Crystal record: C10H10Cl2CdN6O2 (P-1)

This crystal was modelled from C10H10Cl2HgN6O2 (P-1) by replacing Hg by Cd.

Method
Structure relaxed by HSE06+D3 in the program VASP. Also run on that structure: G0W0@PBE (VASP).

Computing times, on virtual CPUs of a shared AMD EPYC server
Method | k-points | One run
HSE06+D3 (VASP) | 4×2×1 | not given
r2SCAN+D3(BJ) (our DFT code) | 6×4×2 | 1.7 min on 1 CPU
r2SCAN+D3(BJ)-ATM (our DFT code) | 6×4×2 | 49 s on 1 CPU
TASK (VASP) | 6×4×2 | not given
M11 (VASP) | 3×2×1 | not given
G0W0@PBE (VASP) | 4×2×1 | not given
evGW@r2SCAN (VASP) | 4×2×1 | not given
G0W0+BSE (VASP) | 7×4×2 | not given
One run is the wall time to compute the 31-atom cell from scratch, at fixed geometry with those k-points, plus any analysis of its bands, orbitals and charges, which differs between methods. Semilocal runs correct the energies, forces and stresses of HSE06+D3 (VASP) for a coarse k-mesh, and a single run's time leaves them out. The time of a method with +BSE in its name includes its semilocal bands and screening, but not the run whose gap it borrows.

The G0W0@PBE gap is rough, as its basis and k-mesh aren't fully converged. HSE06+D3 (VASP): In tests on layered crystals, this functional mostly had a layer's own lattice within 1%, but put the layers 2 to 3% too far apart. The HSE06+D3 k-mesh is coarse, which can put its gap about 0.1 eV off.

Structure
The crystal is triclinic, P-1 (No. 2), with a = 3.756 Å, b = 6.482 Å, c = 14.220 Å, α = 101.2°, β = 90.8°, γ = 96.0°. Its sites are H 2i (0.340, 0.676, 0.2969), 2i (0.340, 0.488, 0.1253), 2i (0.275, 0.021, 0.7876), 2i (0.117, 0.835, 0.4567), 2i (0.344, 0.634, 0.4895); C 2i (0.428, 0.520, 0.2785), 2i (0.427, 0.416, 0.1831), 2i (0.637, 0.135, 0.2310), 2i (0.644, 0.241, 0.3257), 2i (0.789, 0.137, 0.4007); N 2i (0.534, 0.433, 0.3498), 2i (0.528, 0.223, 0.1602), 2i (0.224, 0.767, 0.5087); O 2i (0.078, 0.032, 0.6258); Cl 2i (0.039, 0.227, 0.9428); Cd 1d (1/2, 0, 0).

Properties
Method | Band gap (eV) | Volume per atom (Å³)
HSE06+D3 | 3.90 | 10.89
G0W0@PBE | 5.21 | n/a

In HSE06+D3 the valence edge is mainly Cl p. evGW@r2SCAN tends to overestimate gaps. The self-consistent evGW@r2SCAN in the program VASP gives a band gap of 6.28 eV. M11 typically makes a semiconductor's gap 4.2 eV too wide. The hybrid M11 in the program VASP disagrees on the band gap, giving 8.92 eV. LDA in the program Quantum ESPRESSO disagrees on the band gap, giving 2.34 eV. The machine-learned potential MACE-MPA-0+D3(BJ) has no result, as it relaxes the parent to another structure. Excitons were added by the Bethe-Salpeter equation (G0W0+BSE, in VASP), on r2SCAN bands moved rigidly to the gap of G0W0@PBE. In tests, such excitons' binding energies lay 10 to 90% above those of published calculations. The ions are held still. In a polar crystal their screening weakens the real binding, at times severalfold if it is well under 1 eV. The equation's k-mesh and limited bands can put its refractive index 5% off, or 10% near the absorption edge. Too narrow a borrowed gap puts the excitons too low by as much, and an index too high. In G0W0+BSE, the lowest direct exciton's binding energy is 2.37 eV and the mean refractive index at 589 nm is 1.75. The binding energy counts from the smallest direct gap, and that exciton is dark or weak.

Stability
At 0 K, rVV10 in our DFT code finds no imaginary vibration at the zone centre.